Relaxed structures: PbCd2ZnSe4

Hydrostatic pressure was applied to PbCd2ZnSe4. The atoms and the lattice relaxed at each pressure.

PbCd2ZnSe4 (P3m1), unstable to distortion according to a learned potential, relaxed in PBE (Quantum ESPRESSO):
{"group": "P3m1", "cell": {"a": 4.305, "c": 15.15}, "sites": [["Cd", "1a", 0, 0, 0.7697], ["Cd", "1c", "2/3", "1/3", 0.0095], ["Pb", "1c", "2/3", "1/3", 0.4975], ["Se", "1a", 0, 0, 0.3997], ["Se", "1a", 0, 0, 0.949], ["Se", "1c", "2/3", "1/3", 0.1898], ["Se", "1c", "2/3", "1/3", 0.7062], ["Zn", "1a", 0, 0, 0.2327]]}

PbCd2ZnSe4 (P3m1), at 1.5 GPa, relaxed in PBE (Quantum ESPRESSO):
{"group": "P3m1", "cell": {"a": 4.246, "c": 15.022}, "sites": [["Cd", "1a", 0, 0, 0.77], ["Cd", "1c", "2/3", "1/3", 0.0105], ["Pb", "1c", "2/3", "1/3", 0.4985], ["Se", "1a", 0, 0, 0.3989], ["Se", "1a", 0, 0, 0.9484], ["Se", "1c", "2/3", "1/3", 0.1899], ["Se", "1c", "2/3", "1/3", 0.705], ["Zn", "1a", 0, 0, 0.2326]]}

PbCd2ZnSe4 (P3m1), at 3 GPa, relaxed in PBE (Quantum ESPRESSO):
{"group": "P3m1", "cell": {"a": 4.195, "c": 14.93}, "sites": [["Cd", "1a", 0, 0, 0.7705], ["Cd", "1c", "2/3", "1/3", 0.0114], ["Pb", "1c", "2/3", "1/3", 0.4994], ["Se", "1a", 0, 0, 0.3983], ["Se", "1a", 0, 0, 0.948], ["Se", "1c", "2/3", "1/3", 0.19], ["Se", "1c", "2/3", "1/3", 0.7041], ["Zn", "1a", 0, 0, 0.2325]]}

PbCd2ZnSe4 (P3m1), at 4.5 GPa, relaxed in PBE (Quantum ESPRESSO):
{"group": "P3m1", "cell": {"a": 4.148, "c": 14.862}, "sites": [["Cd", "1a", 0, 0, 0.7709], ["Cd", "1c", "2/3", "1/3", 0.0124], ["Pb", "1c", "2/3", "1/3", 0.5001], ["Se", "1a", 0, 0, 0.3976], ["Se", "1a", 0, 0, 0.9474], ["Se", "1c", "2/3", "1/3", 0.19], ["Se", "1c", "2/3", "1/3", 0.7031], ["Zn", "1a", 0, 0, 0.2325]]}

PbCd2ZnSe4 (P3m1), at 6 GPa, relaxed in PBE (Quantum ESPRESSO):
{"group": "P3m1", "cell": {"a": 4.103, "c": 14.812}, "sites": [["Cd", "1a", 0, 0, 0.7713], ["Cd", "1c", "2/3", "1/3", 0.0133], ["Pb", "1c", "2/3", "1/3", 0.5007], ["Se", "1a", 0, 0, 0.3971], ["Se", "1a", 0, 0, 0.9468], ["Se", "1c", "2/3", "1/3", 0.19], ["Se", "1c", "2/3", "1/3", 0.702], ["Zn", "1a", 0, 0, 0.2327]]}
